Mg2Ni3In (P63/mmc)

The starting structure is a calculated one from the Alexandria database (agm002344282).

Method
r2SCAN: meta-GGA DFT (our DFT code), gave the structure
HSE06: hybrid DFT (our DFT code), at the r2SCAN geometry
PBEsol: plane-wave DFT (our DFT code), relaxed for itself
MACE-MPA-0: machine-learned potential, relaxed for itself

Computing times, on virtual CPUs of a shared AMD EPYC server
Method | k-points | One run
r2SCAN (our DFT code) | 7×7×4 | 47 s on 1 CPU
r2SCAN (VASP) | 7×7×4 | not given
PBEsol (our DFT code) | 7×7×4 | 26 s on 1 CPU
r2SCAN+rVV10 (our DFT code) | 7×7×4 | 32 s on 1 CPU
HSE06 (our DFT code) | 7×7×4 | 58 s on 8 CPUs
HSE12s (our DFT code) | 7×7×4 | 59 s on 8 CPUs
MACE-MPA-0 | n/a | under 1 s on 1 CPU
One run is the wall time to compute the 12-atom cell from scratch, at fixed geometry with those k-points, plus any analysis of its bands, orbitals and charges, which differs between methods.

The properties listed below are for a state with no moment on Ni. HSE06 tends to make a metal's bands too wide and its moments too large, so a GGA is often nearer to measurement. The density of states is a broadened average over interpolated bands, and can be 20% or more from the value at the Fermi level itself.

Properties
Property | r2SCAN | HSE06 | PBEsol | MACE-MPA-0
Formation energy (eV/atom) | −0.156 | n/a | −0.182 | −0.175
Volume per atom (Å³) | 14.91 | n/a | 14.77 | 15.30
Bulk modulus (GPa) | n/a | n/a | 113 | 90
Density of states within 0.4 eV of E_F (states/eV per atom) | 0.65 | 0.43 | 0.67 | n/a
Highest phonon at Γ (cm⁻¹) | n/a | n/a | 307 | 271

It has no band gap in r2SCAN. It has none in HSE06 or HSE12s either.

Stability
At 0 K, PBEsol finds no imaginary vibration at the zone centre.

Structure
data_Mg2Ni3In
_symmetry_space_group_name_H-M 'P63/mmc'
_symmetry_Int_Tables_number 194
_cell_length_a 5.101
_cell_length_b 5.101
_cell_length_c 7.941
_cell_angle_alpha 90
_cell_angle_beta 90
_cell_angle_gamma 120
loop_
_atom_site_label
_atom_site_fract_x
_atom_site_fract_y
_atom_site_fract_z
Mg1 0.3333 0.6667 0.0701
Ni1 0.3586 0.1793 0.25
In1 0 0 0